Relaxed structures: CdZn3Se2Te2

In CdZn3Se2Te2, one Cd atom in 4 was replaced by Al, In or Hg. All runs used one cell of 32 atoms, in which the atoms and the lattice relaxed.

Al substituting for Cd in CdZn3Se2Te2 (P3m1), 1 in 4, relaxed in r2SCAN:
{"group": "P3m1", "cell": {"a": 8.476, "c": 13.947}, "sites": [["Al", "1a", 0, 0, 0.2577], ["Cd", "3d", 0.0075, 0.5038, 0.266], ["Se", "1a", 0, 0, 0.434], ["Se", "1a", 0, 0, 0.9348], ["Se", "3d", 0.0018, 0.5009, 0.4526], ["Se", "3d", 0.5011, 0.0022, 0.9353], ["Te", "1b", "1/3", "2/3", 0.1688], ["Te", "1b", "1/3", "2/3", 0.694], ["Te", "3d", 0.322, 0.161, 0.1783], ["Te", "3d", 0.3315, 0.1657, 0.6889], ["Zn", "1a", 0, 0, 0.7584], ["Zn", "1b", "1/3", "2/3", 0.5041], ["Zn", "1b", "1/3", "2/3", 0.9771], ["Zn", "3d", 0.3316, 0.1658, 0.9806], ["Zn", "3d", 0.3352, 0.1676, 0.4974], ["Zn", "3d", 0.5013, 0.0025, 0.758]]}

Al substituting for Cd in CdZn3Se2Te2 (P3m1), 1 in 4, relaxed in PBEsol:
{"group": "P3m1", "cell": {"a": 8.412, "c": 13.834}, "sites": [["Al", "1a", 0, 0, 0.258], ["Cd", "3d", 0.0077, 0.5039, 0.2659], ["Se", "1a", 0, 0, 0.4359], ["Se", "1a", 0, 0, 0.9353], ["Se", "3d", 0.0018, 0.5009, 0.4527], ["Se", "3d", 0.5011, 0.0022, 0.9356], ["Te", "1b", "1/3", "2/3", 0.1684], ["Te", "1b", "1/3", "2/3", 0.6939], ["Te", "3d", 0.3234, 0.1617, 0.1778], ["Te", "3d", 0.3315, 0.1657, 0.6888], ["Zn", "1a", 0, 0, 0.7585], ["Zn", "1b", "1/3", "2/3", 0.5036], ["Zn", "1b", "1/3", "2/3", 0.9765], ["Zn", "3d", 0.3316, 0.1658, 0.9809], ["Zn", "3d", 0.3346, 0.1673, 0.4971], ["Zn", "3d", 0.5013, 0.0026, 0.7579]]}

In substituting for Cd in CdZn3Se2Te2 (P3m1), 1 in 4, relaxed in r2SCAN:
{"group": "P3m1", "cell": {"a": 8.474, "c": 14.108}, "sites": [["Cd", "3d", 0.0057, 0.5028, 0.2665], ["In", "1a", 0, 0, 0.2574], ["Se", "1a", 0, 0, 0.45], ["Se", "1a", 0, 0, 0.9338], ["Se", "3d", 0, 0.5, 0.4521], ["Se", "3d", 0.0008, 0.5004, 0.9326], ["Te", "1b", "1/3", "2/3", 0.1708], ["Te", "1b", "1/3", "2/3", 0.6907], ["Te", "3d", 0.333, 0.1665, 0.6909], ["Te", "3d", 0.3417, 0.1708, 0.1705], ["Zn", "1a", 0, 0, 0.7587], ["Zn", "1b", "1/3", "2/3", 0.5026], ["Zn", "1b", "1/3", "2/3", 0.9806], ["Zn", "3d", 0.0002, 0.5001, 0.7578], ["Zn", "3d", 0.3342, 0.1671, 0.5023], ["Zn", "3d", 0.3344, 0.1672, 0.979]]}

In substituting for Cd in CdZn3Se2Te2 (P3m1), 1 in 4, relaxed in PBEsol:
{"group": "P3m1", "cell": {"a": 8.415, "c": 13.97}, "sites": [["Cd", "3d", 0.007, 0.5035, 0.2674], ["In", "1a", 0, 0, 0.2553], ["Se", "1a", 0, 0, 0.4482], ["Se", "1a", 0, 0, 0.9348], ["Se", "3d", 0.0004, 0.5002, 0.9334], ["Se", "3d", 0.0005, 0.5003, 0.4531], ["Te", "1b", "1/3", "2/3", 0.1707], ["Te", "1b", "1/3", "2/3", 0.6913], ["Te", "3d", 0.3326, 0.1663, 0.6905], ["Te", "3d", 0.3443, 0.1722, 0.1708], ["Zn", "1a", 0, 0, 0.759], ["Zn", "1b", "1/3", "2/3", 0.5027], ["Zn", "1b", "1/3", "2/3", 0.9798], ["Zn", "3d", 0.3337, 0.1669, 0.5012], ["Zn", "3d", 0.3342, 0.1671, 0.9787], ["Zn", "3d", 0.5002, 0.0003, 0.7577]]}

Hg substituting for Cd in CdZn3Se2Te2 (P3m1), 1 in 4, relaxed in r2SCAN:
{"group": "P3m1", "cell": {"a": 8.45, "c": 14.055}, "sites": [["Cd", "3d", 0.001, 0.5005, 0.2628], ["Hg", "1a", 0, 0, 0.2628], ["Se", "1a", 0, 0, 0.4509], ["Se", "1a", 0, 0, 0.9327], ["Se", "3d", 0, 0.5, 0.9325], ["Se", "3d", 0, 0.5, 0.4501], ["Te", "1b", "1/3", "2/3", 0.1713], ["Te", "1b", "1/3", "2/3", 0.6899], ["Te", "3d", 0.3333, 0.1667, 0.6899], ["Te", "3d", 0.3353, 0.1677, 0.1714], ["Zn", "1a", 0, 0, 0.7579], ["Zn", "1b", "1/3", "2/3", 0.5016], ["Zn", "1b", "1/3", "2/3", 0.9836], ["Zn", "3d", 0, 0.5, 0.7578], ["Zn", "3d", 0.3331, 0.1666, 0.9838], ["Zn", "3d", 0.3336, 0.1668, 0.5014]]}

Hg substituting for Cd in CdZn3Se2Te2 (P3m1), 1 in 4, relaxed in PBEsol:
{"group": "P3m1", "cell": {"a": 8.384, "c": 13.956}, "sites": [["Cd", "3d", 0.0012, 0.5006, 0.2636], ["Hg", "1a", 0, 0, 0.2627], ["Se", "1a", 0, 0, 0.4505], ["Se", "1a", 0, 0, 0.9331], ["Se", "3d", 0, 0.5, 0.4504], ["Se", "3d", 0.0001, 0.5, 0.9328], ["Te", "1b", "1/3", "2/3", 0.1714], ["Te", "1b", "1/3", "2/3", 0.6898], ["Te", "3d", 0.3333, 0.1666, 0.6898], ["Te", "3d", 0.3359, 0.168, 0.1715], ["Zn", "1a", 0, 0, 0.758], ["Zn", "1b", "1/3", "2/3", 0.5012], ["Zn", "1b", "1/3", "2/3", 0.9829], ["Zn", "3d", 0, 0.5, 0.7578], ["Zn", "3d", 0.3332, 0.1666, 0.9832], ["Zn", "3d", 0.3333, 0.1666, 0.5011]]}
